Y6TaNbO14 (C2/m)

This crystal was built from Y3TaO7 (Cmcm) by replacing 50% of the Ta by Nb in an ordered pattern.

How was it computed?
We optimised the atoms and lattice with plane-wave PBE in VASP, keeping the symmetry. We then ran the hybrid PBEsol0 (VASP) on the result. For comparison we relaxed it with the machine-learned potential MACE-MPA-0+D3(BJ).

Computing times, on virtual CPUs of a shared server
Method | k-points | One run
PBE (VASP) | 4×4×3 | 3.6 min on 6 CPUs
SCAN (VASP) | 4×4×3 | 5.3 min on 8 CPUs
PBEsol0 (VASP) | 2×2×2 | 8.5 min on 12 CPUs
MACE-MPA-0+D3(BJ) | n/a | 1.1 s on 1 CPU
One run is the wall time to compute the 22-atom cell from scratch, at fixed geometry with those k-points, plus any analysis of its bands, orbitals and charges, which differs between methods.

A machine-learned potential finds that this structure, once disturbed, distorts and gains at least 6 meV per atom.

Where are the atoms?
Monoclinic, C2/m (No. 12), with a = 10.538 Å, b = 7.447 Å, c = 7.509 Å, β = 90.0°
O 8j (0.1246, 0.196, 0.532), 8j (0.3751, 0.303, 0.033), 4i (0.0671, 0, 0.250), 4i (0.6290, 0, 0.250), 4i (0.3618, 0, 0.251)
Y 2d (0, 1/2, 1/2), 2b (0, 1/2, 0), 8j (0.2329, 0.233, 0.250)
Nb 2c (0, 0, 1/2)
Ta 2a (0, 0, 0)

Ta has 6 O at 1.99 to 2.00 Å; Nb has 6 O at 1.98 to 2.01 Å.

What is known of its stability?
At 0 K, MACE-MPA-0+D3(BJ) finds it unstable, with imaginary vibration at the zone centre (down to 74i cm⁻¹).

What does the calculation predict?
Property | Method and value
Band gap (eV) | PBE gives 3.03, PBEsol0 gives 5.24
Formation energy (eV/atom) | PBE gives −3.408, MACE-MPA-0+D3(BJ) gives −3.572
Volume per atom (Å³) | PBE gives 13.39, MACE-MPA-0+D3(BJ) gives 13.34
Bulk modulus (GPa) | MACE-MPA-0+D3(BJ) gives 165
Harmonic-mean hole mass (m_e) | PBE gives 1.76

In PBE the gap is indirect; the valence edge is mainly O p; the conduction edge is mainly Nb d.